Relaxed structures: WMoSe4

Hydrostatic pressure was applied to WMoSe4. The atoms and the lattice relaxed at each pressure.

WMoSe4 (Cm), relaxed in HSE06+D3 (VASP):
{"group": "Cm", "cell": {"a": 13.274, "b": 3.267, "c": 5.66, "beta": 98.19}, "sites": [["Mo", "2a", 0.0002, 0.5, 0.8324], ["Se", "2a", 0.1262, 0.5, 0.2085], ["Se", "2a", 0.1262, 0, 0.7091], ["Se", "2a", 0.374, 0.5, 0.6249], ["Se", "2a", 0.3742, 0, 0.1243], ["W", "2a", 0.0002, 0, 0.3345]]}

WMoSe4 (Cm), relaxed in rVV10 (our DFT code):
{"group": "Cm", "cell": {"a": 13.251, "b": 3.358, "c": 5.819, "beta": 98.43}, "sites": [["Mo", "2a", 0.0002, 0.5, 0.8322], ["Se", "2a", 0.1289, 0.5, 0.2097], ["Se", "2a", 0.1291, 0, 0.7097], ["Se", "2a", 0.3711, 0.5, 0.6235], ["Se", "2a", 0.3715, 0, 0.1238], ["W", "2a", 0.0002, 0, 0.3347]]}

WMoSe4 (Cm), relaxed in vdW-DF-cx (VASP):
{"group": "Cm", "cell": {"a": 13.066, "b": 3.287, "c": 5.694, "beta": 98.35}, "sites": [["Mo", "2a", 0.0002, 0.5, 0.8325], ["Se", "2a", 0.13, 0.5, 0.2097], ["Se", "2a", 0.13, 0, 0.7103], ["Se", "2a", 0.3702, 0.5, 0.6236], ["Se", "2a", 0.3704, 0, 0.1232], ["W", "2a", 0.0003, 0, 0.3344]]}

WMoSe4 (Cm), relaxed in optPBE-vdW (VASP):
{"group": "Cm", "cell": {"a": 13.586, "b": 3.346, "c": 5.797, "beta": 98.21}, "sites": [["Mo", "2a", 0.4998, 0, 0.1676], ["Se", "2a", 0.1248, 0.5, 0.8751], ["Se", "2a", 0.1251, 0, 0.3753], ["Se", "2a", 0.3747, 0.5, 0.2914], ["Se", "2a", 0.3748, 0, 0.7914], ["W", "2a", 0.4998, 0.5, 0.6654]]}

WMoSe4 (Cm), relaxed in optB88-vdW (CP2K):
{"group": "Cm", "cell": {"a": 13.431, "b": 3.352, "c": 5.806, "beta": 98.28}, "sites": [["Mo", "2a", 0.0002, 0.5, 0.8323], ["Se", "2a", 0.1265, 0.5, 0.2098], ["Se", "2a", 0.127, 0, 0.7079], ["Se", "2a", 0.3732, 0.5, 0.6234], ["Se", "2a", 0.3738, 0, 0.1256], ["W", "2a", 0.0002, 0, 0.3346]]}

WMoSe4 (Cm), at 2 GPa, relaxed in HSE06+D3 (VASP):
{"group": "Cm", "cell": {"a": 12.795, "b": 3.249, "c": 5.628, "beta": 98.44}, "sites": [["Mo", "2a", 0.0002, 0.5, 0.8324], ["Se", "2a", 0.1311, 0, 0.7108], ["Se", "2a", 0.1311, 0.5, 0.21], ["Se", "2a", 0.3691, 0.5, 0.6234], ["Se", "2a", 0.3693, 0, 0.1226], ["W", "2a", 0.0003, 0, 0.3345]]}

WMoSe4 (Cm), at 2 GPa, relaxed in rVV10 (our DFT code):
{"group": "Cm", "cell": {"a": 12.911, "b": 3.337, "c": 5.781, "beta": 98.59}, "sites": [["Mo", "2a", 0.0002, 0.5, 0.8323], ["Se", "2a", 0.1324, 0.5, 0.2108], ["Se", "2a", 0.1326, 0, 0.7109], ["Se", "2a", 0.3676, 0.5, 0.6225], ["Se", "2a", 0.368, 0, 0.1225], ["W", "2a", 0.0003, 0, 0.3347]]}

WMoSe4 (Cm), at 2 GPa, relaxed in r2SCAN+D3(BJ) (our DFT code):
{"group": "Cm", "cell": {"a": 12.8, "b": 3.284, "c": 5.689, "beta": 98.53}, "sites": [["Mo", "2a", 0.4998, 0, 0.1677], ["Se", "2a", 0.1307, 0.5, 0.8769], ["Se", "2a", 0.1311, 0, 0.3772], ["Se", "2a", 0.3688, 0.5, 0.2896], ["Se", "2a", 0.3689, 0, 0.7896], ["W", "2a", 0.4997, 0.5, 0.6654]]}

WMoSe4 (Cm), at 2 GPa, relaxed in vdW-DF-cx (VASP):
{"group": "Cm", "cell": {"a": 12.706, "b": 3.268, "c": 5.661, "beta": 98.55}, "sites": [["Mo", "2a", 0.0002, 0.5, 0.8325], ["Se", "2a", 0.1338, 0, 0.7117], ["Se", "2a", 0.1338, 0.5, 0.2109], ["Se", "2a", 0.3663, 0.5, 0.6224], ["Se", "2a", 0.3666, 0, 0.1218], ["W", "2a", 0.0003, 0, 0.3344]]}

WMoSe4 (Cm), at 2 GPa, relaxed in optPBE-vdW (VASP):
{"group": "Cm", "cell": {"a": 13.081, "b": 3.324, "c": 5.759, "beta": 98.44}, "sites": [["Mo", "2a", 0.0002, 0.5, 0.8324], ["Se", "2a", 0.1302, 0.5, 0.21], ["Se", "2a", 0.1303, 0, 0.7102], ["Se", "2a", 0.3699, 0.5, 0.6233], ["Se", "2a", 0.3702, 0, 0.1233], ["W", "2a", 0.0003, 0, 0.3345]]}

WMoSe4 (Cm), at 4 GPa, relaxed in HSE06+D3 (VASP):
{"group": "Cm", "cell": {"a": 12.529, "b": 3.233, "c": 5.599, "beta": 98.58}, "sites": [["Mo", "2a", 0.0002, 0.5, 0.8324], ["Se", "2a", 0.1339, 0, 0.7119], ["Se", "2a", 0.134, 0.5, 0.2109], ["Se", "2a", 0.3662, 0.5, 0.6225], ["Se", "2a", 0.3664, 0, 0.1216], ["W", "2a", 0.0003, 0, 0.3344]]}

WMoSe4 (Cm), at 4 GPa, relaxed in rVV10 (our DFT code):
{"group": "Cm", "cell": {"a": 12.692, "b": 3.317, "c": 5.747, "beta": 98.69}, "sites": [["Mo", "2a", 0.0002, 0.5, 0.8323], ["Se", "2a", 0.1348, 0.5, 0.2114], ["Se", "2a", 0.1349, 0, 0.7118], ["Se", "2a", 0.3652, 0.5, 0.6218], ["Se", "2a", 0.3656, 0, 0.1217], ["W", "2a", 0.0003, 0, 0.3346]]}

WMoSe4 (Cm), at 4 GPa, relaxed in r2SCAN+D3(BJ) (our DFT code):
{"group": "Cm", "cell": {"a": 12.568, "b": 3.266, "c": 5.659, "beta": 98.64}, "sites": [["Mo", "2a", 0.4998, 0, 0.1676], ["Se", "2a", 0.1332, 0.5, 0.8778], ["Se", "2a", 0.1336, 0, 0.3779], ["Se", "2a", 0.3663, 0.5, 0.2887], ["Se", "2a", 0.3664, 0, 0.7889], ["W", "2a", 0.4997, 0.5, 0.6654]]}

WMoSe4 (Cm), at 4 GPa, relaxed in vdW-DF-cx (VASP):
{"group": "Cm", "cell": {"a": 12.486, "b": 3.251, "c": 5.631, "beta": 98.66}, "sites": [["Mo", "2a", 0.0002, 0.5, 0.8326], ["Se", "2a", 0.1363, 0, 0.7126], ["Se", "2a", 0.1363, 0.5, 0.2117], ["Se", "2a", 0.3638, 0.5, 0.6216], ["Se", "2a", 0.3641, 0, 0.1209], ["W", "2a", 0.0003, 0, 0.3344]]}

WMoSe4 (Cm), at 4 GPa, relaxed in optPBE-vdW (VASP):
{"group": "Cm", "cell": {"a": 12.793, "b": 3.305, "c": 5.725, "beta": 98.59}, "sites": [["Mo", "2a", 0.4998, 0, 0.1676], ["Se", "2a", 0.1329, 0.5, 0.8778], ["Se", "2a", 0.1332, 0, 0.3776], ["Se", "2a", 0.3667, 0.5, 0.2887], ["Se", "2a", 0.3667, 0, 0.7891], ["W", "2a", 0.4997, 0.5, 0.6655]]}

WMoSe4 (Cm), at 6 GPa, relaxed in HSE06+D3 (VASP):
{"group": "Cm", "cell": {"a": 12.343, "b": 3.218, "c": 5.573, "beta": 98.66}, "sites": [["Mo", "2a", 0.0002, 0.5, 0.8325], ["Se", "2a", 0.136, 0, 0.7126], ["Se", "2a", 0.1361, 0.5, 0.2115], ["Se", "2a", 0.3641, 0.5, 0.6219], ["Se", "2a", 0.3643, 0, 0.1208], ["W", "2a", 0.0003, 0, 0.3344]]}

WMoSe4 (Cm), at 6 GPa, relaxed in rVV10 (our DFT code):
{"group": "Cm", "cell": {"a": 12.529, "b": 3.299, "c": 5.715, "beta": 98.75}, "sites": [["Mo", "2a", 0.0002, 0.5, 0.8324], ["Se", "2a", 0.1367, 0.5, 0.212], ["Se", "2a", 0.1367, 0, 0.7125], ["Se", "2a", 0.3633, 0.5, 0.6213], ["Se", "2a", 0.3638, 0, 0.121], ["W", "2a", 0.0004, 0, 0.3346]]}

WMoSe4 (Cm), at 6 GPa, relaxed in r2SCAN+D3(BJ) (our DFT code):
{"group": "Cm", "cell": {"a": 12.393, "b": 3.25, "c": 5.631, "beta": 98.72}, "sites": [["Mo", "2a", 0.0002, 0.5, 0.8324], ["Se", "2a", 0.1355, 0.5, 0.2117], ["Se", "2a", 0.1357, 0, 0.712], ["Se", "2a", 0.3644, 0.5, 0.6215], ["Se", "2a", 0.3649, 0, 0.1215], ["W", "2a", 0.0003, 0, 0.3345]]}

WMoSe4 (Cm), at 6 GPa, relaxed in vdW-DF-cx (VASP):
{"group": "Cm", "cell": {"a": 12.325, "b": 3.234, "c": 5.603, "beta": 98.73}, "sites": [["Mo", "2a", 0.0002, 0.5, 0.8326], ["Se", "2a", 0.1381, 0, 0.7133], ["Se", "2a", 0.1382, 0.5, 0.2122], ["Se", "2a", 0.3619, 0.5, 0.621], ["Se", "2a", 0.3622, 0, 0.1201], ["W", "2a", 0.0004, 0, 0.3344]]}

WMoSe4 (Cm), at 6 GPa, relaxed in optPBE-vdW (VASP):
{"group": "Cm", "cell": {"a": 12.592, "b": 3.287, "c": 5.694, "beta": 98.68}, "sites": [["Mo", "2a", 0.0002, 0.5, 0.8325], ["Se", "2a", 0.1355, 0.5, 0.2115], ["Se", "2a", 0.1355, 0, 0.7121], ["Se", "2a", 0.3645, 0.5, 0.6217], ["Se", "2a", 0.3649, 0, 0.1213], ["W", "2a", 0.0003, 0, 0.3345]]}

WMoSe4 (Cm), at 6 GPa, relaxed in optB88-vdW (CP2K):
{"group": "Cm", "cell": {"a": 12.579, "b": 3.294, "c": 5.705, "beta": 98.7}, "sites": [["Mo", "2a", 0.0002, 0.5, 0.8324], ["Se", "2a", 0.1354, 0.5, 0.2125], ["Se", "2a", 0.1358, 0, 0.7113], ["Se", "2a", 0.3643, 0.5, 0.6207], ["Se", "2a", 0.3649, 0, 0.1223], ["W", "2a", 0.0003, 0, 0.3345]]}
